Relaxed structures from a DFT study of InP (F-43m) with S on 3.7% of the P sites (7.3×10²⁰ cm⁻³); periodic array of neutral dopants, at the undoped r2SCAN+rVV10 lattice

They can include metastable forms, forms that only their symmetry keeps from distorting, and reference structures, such as a clean host or a free molecule. Many lattices were held, and may come from another functional.

A doped cell (In27P26S), relaxed in r2SCAN on the undoped crystal's lattice:
{"group": "F-43m", "cell": {"a": 17.657}, "sites": [["In", "4a", 0, 0, 0], ["In", "16e", 0.1642, 0.1642, 0.3358], ["In", "16e", 0.1666, 0.1666, 0.6666], ["In", "24f", 0, 0, 0.3334], ["In", "48h", 0.0006, 0.1668, 0.8332], ["P", "16e", 0.0832, 0.0832, 0.9168], ["P", "16e", 0.0833, 0.0833, 0.5833], ["P", "24g", 0.0835, 0.25, 0.75], ["P", "48h", 0.0833, 0.0833, 0.2493], ["S", "4c", 0.25, 0.25, 0.25]]}
